Relaxed structures: Ag3Br2Cl2

Films of Ag3Br2Cl2 were cut with (100) or (110) faces. Each has the bulk's composition, and bare surfaces. Indices refer to the conventional cell of the ordered crystal (P-1). The in-plane lattice was held at the bulk's, and all atoms relaxed.

Ag3Br2Cl2 (P-1), relaxed in PBEsol (our DFT code):
{"group": "P-1", "cell": {"a": 3.993, "b": 6.454, "c": 6.627, "alpha": 99.93, "beta": 94.91, "gamma": 99.91}, "sites": [["Ag", "1a", 0, 0, 0], ["Ag", "2i", 0.2663, 0.4971, 0.7483], ["Br", "2i", 0.1365, 0.247, 0.37], ["Cl", "2i", 0.3602, 0.7447, 0.1154]]}

Ag3Br2Cl2 (P-1), relaxed in vdW-DF2 (SIESTA):
{"group": "P-1", "cell": {"a": 4.138, "b": 6.844, "c": 7.049, "alpha": 98.12, "beta": 92.99, "gamma": 102.79}, "sites": [["Ag", "1a", 0, 0, 0], ["Ag", "2i", 0.254, 0.5019, 0.7473], ["Br", "2i", 0.1323, 0.2359, 0.3751], ["Cl", "2i", 0.3636, 0.7422, 0.1172]]}

The (100) surface of Ag3Br2Cl2 (P-1), 7.8 Å film, relaxed in r2SCAN (our DFT code):
14
Lattice="6.5646 -0.0075 0 -1.1722 6.6286 0 0 0 19.7195" pbc="T T F"
Cl 5.21 0.702 6.627
Br 1.946 2.733 7.107
Ag 2.867 5.171 7.221
Ag 0.725 0.422 7.934
Br 5.253 4.57 8.602
Ag 4.015 2.207 8.736
Cl 1.589 6.542 9.337
Cl 5.905 1.507 10.383
Ag 3.48 5.843 10.983
Br 2.241 3.479 11.118
Ag 1.377 1.006 11.786
Ag 4.627 2.879 12.499
Br 5.548 5.316 12.613
Cl 3.457 0.719 13.092

The (100) surface of Ag3Br2Cl2 (P-1), 7.8 Å film, relaxed in PBEsol (our DFT code):
14
Lattice="6.4525 0.0007 0 -1.1439 6.5296 0 0 0 19.7195" pbc="T T F"
Cl 5.101 0.676 6.674
Br 1.917 2.683 7.126
Ag 2.819 5.079 7.274
Ag 0.704 0.418 7.958
Br 5.168 4.506 8.637
Ag 3.927 2.177 8.77
Cl 1.567 6.44 9.341
Cl 5.809 1.501 10.378
Ag 3.449 5.764 10.949
Br 2.208 3.434 11.082
Ag 1.364 0.992 11.761
Ag 4.557 2.861 12.446
Br 5.459 5.257 12.594
Cl 3.419 0.735 13.046

The (100) surface of Ag3Br2Cl2 (P-1), 7.8 Å film, relaxed in vdW-DF2 (SIESTA):
14
Lattice="6.8444 0.113 0 -1.1001 6.9624 0 0 0 19.7195" pbc="T T F"
Cl 5.364 0.957 6.501
Br 1.972 3.143 6.991
Ag 3.141 5.613 7.077
Ag 0.695 0.572 7.856
Br 5.533 4.929 8.594
Ag 4.118 2.458 8.695
Cl 1.759 6.984 9.281
Cl 6.203 1.635 10.438
Ag 3.844 6.161 11.024
Br 2.429 3.69 11.126
Ag 1.522 0.972 11.863
Ag 4.821 3.006 12.642
Br 5.99 5.476 12.729
Cl 3.698 0.7 13.218

The (110) surface of Ag3Br2Cl2 (P-1), 9.2 Å film, relaxed in r2SCAN (our DFT code):
21
Lattice="8.278 -0.0106 0 -0.6443 6.7006 0 0 0 21.4635" pbc="T T F"
Br 3.551 2.447 6.13
Ag 5.911 2.077 7.055
Cl 0.008 1.257 7.377
Ag 2.612 0.579 7.617
Cl 4.337 6.403 8.189
Ag 6.747 5.817 8.558
Br 1.018 5.075 8.732
Br 5.93 3.478 9.511
Ag 0.206 2.718 9.938
Cl 2.622 1.873 10.315
Ag 5.077 1.176 10.732
Cl 7.532 0.479 11.148
Ag 1.026 6.346 11.526
Br 3.58 5.575 11.953
Br 0.214 3.989 12.732
Ag 2.763 3.236 12.906
Cl 5.173 2.651 13.274
Ag 7.542 1.774 13.846
Cl 1.868 1.107 14.087
Ag 4.243 0.276 14.409
Br 5.959 6.606 15.334

The (110) surface of Ag3Br2Cl2 (P-1), 9.2 Å film, relaxed in PBEsol (our DFT code):
21
Lattice="8.1523 0.0004 0 -0.6258 6.5995 0 0 0 21.4635" pbc="T T F"
Br 3.514 2.313 6.091
Ag 5.807 2.017 7.092
Cl -0.003 1.229 7.432
Ag 2.56 0.559 7.647
Cl 4.264 6.289 8.265
Ag 6.648 5.741 8.61
Br 1.005 5.008 8.794
Br 5.838 3.41 9.483
Ag 0.193 2.671 9.956
Cl 2.58 1.849 10.307
Ag 5.002 1.165 10.732
Cl 7.424 0.482 11.156
Ag 1.032 6.259 11.508
Br 3.539 5.52 11.98
Br 0.221 3.922 12.669
Ag 2.729 3.19 12.854
Cl 5.114 2.641 13.198
Ag 7.443 1.772 13.817
Cl 1.854 1.101 14.031
Ag 4.197 0.314 14.371
Br 6.489 0.018 15.373

The (110) surface of Ag3Br2Cl2 (P-1), 9.2 Å film, relaxed in vdW-DF2 (SIESTA):
21
Lattice="8.754 0.0424 0 -0.638 7.0191 0 0 0 21.4635" pbc="T T F"
Br 3.698 2.909 6.226
Ag 6.179 2.38 7.054
Cl -0.062 1.475 7.293
Ag 2.739 0.776 7.561
Cl 4.656 6.857 8.133
Ag 7.221 6.231 8.433
Br 1.126 5.373 8.579
Br 6.305 3.837 9.579
Ag 0.206 2.895 9.972
Cl 2.759 1.99 10.309
Ag 5.377 1.266 10.732
Cl 7.995 0.541 11.154
Ag 1.156 6.613 11.491
Br 3.81 5.714 11.885
Br 0.236 4.136 12.884
Ag 2.894 3.319 13.031
Cl 5.46 2.693 13.331
Ag 8.014 1.756 13.902
Cl 2.062 1.015 14.17
Ag 4.574 0.152 14.409
Br 6.418 6.642 15.237
